Relaxed structures: CaPd2P2

Films of CaPd2P2 with (100) faces were cut to different thicknesses. Each has the bulk's composition, and bare surfaces. Indices refer to the conventional cell of the ordered crystal (I4/mmm). The in-plane lattice was held at the bulk's, and all atoms relaxed.

The (100) surface of CaPd2P2 (I4/mmm), 4.1 Å film, relaxed in PBEsol (VASP):
10
Lattice="9.6185 0 0 0 4.1159 0 0 0 15.0579" pbc="T T F"
P 1.116 2.058 6.426
P 8.503 2.058 6.426
Ca 4.809 2.058 6.554
Pd 2.158 0 6.709
Pd 7.46 0 6.709
Pd 2.651 2.058 8.349
Pd 6.968 2.058 8.349
Ca 0 0 8.504
P 3.693 0 8.632
P 5.925 0 8.632

The (100) surface of CaPd2P2 (I4/mmm), 6.2 Å film, relaxed in PBEsol (VASP):
15
Lattice="9.6185 0 0 0 4.1159 0 0 0 17.1159" pbc="T T F"
P 1.088 2.058 6.365
P 8.53 2.058 6.365
Ca 4.809 2.058 6.639
Pd 2.185 0 6.684
Pd 7.434 0 6.684
Ca 0 0 8.558
P 3.675 0 8.558
P 5.944 0 8.558
Pd 2.434 2.058 8.558
Pd 7.184 2.058 8.558
Pd 2.185 0 10.431
Pd 7.434 0 10.431
Ca 4.809 2.058 10.477
P 1.088 2.058 10.751
P 8.53 2.058 10.751

The (100) surface of CaPd2P2 (I4/mmm), 8.2 Å film, relaxed in PBEsol (VASP):
20
Lattice="9.6185 0 0 0 4.1159 0 0 0 19.1738" pbc="T T F"
P 1.08 2.058 6.405
P 8.538 2.058 6.405
Ca 4.809 2.058 6.639
Pd 2.186 0 6.692
Pd 7.433 0 6.692
P 3.704 0 8.492
P 5.914 0 8.492
Ca 0 0 8.626
Pd 2.36 2.058 8.583
Pd 7.259 2.058 8.583
Ca 4.809 2.058 10.547
Pd 2.449 0 10.591
Pd 7.169 0 10.591
P 1.105 2.058 10.682
P 8.514 2.058 10.682
Ca 0 0 12.535
Pd 2.623 2.058 12.482
Pd 6.995 2.058 12.482
P 3.729 0 12.769
P 5.889 0 12.769
